Relaxed structures: Ba2PCl

Biaxial strain was applied to Ba2PCl in the (10-10) plane. Positive strain is tensile. The atoms and the rest of the lattice relaxed, so that the only stress is the imposed one.

Ba2PCl (R-3m), -1.5% biaxial strain in the (10-10) plane, relaxed in PBEsol (VASP):
{"group": "C2/m", "cell": {"a": 8.033, "b": 4.519, "c": 7.786, "beta": 109.66}, "sites": [["Ba", "4i", 0.2431, 0, 0.7278], ["Cl", "2a", 0, 0, 0], ["P", "2d", 0, 0.5, 0.5]]}

Ba2PCl (R-3m), -1.5% biaxial strain in the (10-10) plane, relaxed in AM05 (SIESTA):
{"group": "C2/m", "cell": {"a": 8.08, "b": 4.55, "c": 7.951, "beta": 109.42}, "sites": [["Ba", "4i", 0.2419, 0, 0.7242], ["Cl", "2a", 0, 0, 0], ["P", "2d", 0, 0.5, 0.5]]}

Ba2PCl (R-3m), +1.5% biaxial strain in the (10-10) plane, relaxed in PBEsol (VASP):
{"group": "C2/m", "cell": {"a": 7.859, "b": 4.656, "c": 8.014, "beta": 109.46}, "sites": [["Ba", "4i", 0.2404, 0, 0.7237], ["Cl", "2a", 0, 0, 0], ["P", "2d", 0, 0.5, 0.5]]}

Ba2PCl (R-3m), +1.5% biaxial strain in the (10-10) plane, relaxed in AM05 (SIESTA):
{"group": "C2/m", "cell": {"a": 7.92, "b": 4.688, "c": 8.179, "beta": 109.12}, "sites": [["Ba", "4i", 0.2391, 0, 0.7201], ["Cl", "2a", 0, 0, 0], ["P", "2d", 0, 0.5, 0.5]]}

Ba2PCl (R-3m), +3% biaxial strain in the (10-10) plane, relaxed in PBEsol (VASP):
{"group": "C2/m", "cell": {"a": 7.773, "b": 4.725, "c": 8.122, "beta": 109.26}, "sites": [["Ba", "4i", 0.2384, 0, 0.7216], ["Cl", "2a", 0, 0, 0], ["P", "2d", 0, 0.5, 0.5]]}

Ba2PCl (R-3m), +3% biaxial strain in the (10-10) plane, relaxed in AM05 (SIESTA):
{"group": "C2/m", "cell": {"a": 7.84, "b": 4.758, "c": 8.286, "beta": 108.86}, "sites": [["Ba", "4i", 0.2371, 0, 0.718], ["Cl", "2a", 0, 0, 0], ["P", "2d", 0, 0.5, 0.5]]}

Ba2PCl (R-3m), +3% biaxial strain in the (10-10) plane, other dimensions held, relaxed in PBEsol (VASP):
{"group": "C2/m", "cell": {"a": 7.946, "b": 4.725, "c": 8.112, "beta": 109.06}, "sites": [["Ba", "4i", 0.2379, 0, 0.7204], ["Cl", "2a", 0, 0, 0], ["P", "2d", 0, 0.5, 0.5]]}

Ba2PCl (R-3m), +3% biaxial strain in the (10-10) plane, other dimensions held, relaxed in AM05 (SIESTA):
{"group": "C2/m", "cell": {"a": 8.0, "b": 4.758, "c": 8.283, "beta": 108.78}, "sites": [["Ba", "4i", 0.2369, 0, 0.7169], ["Cl", "2a", 0, 0, 0], ["P", "2d", 0, 0.5, 0.5]]}
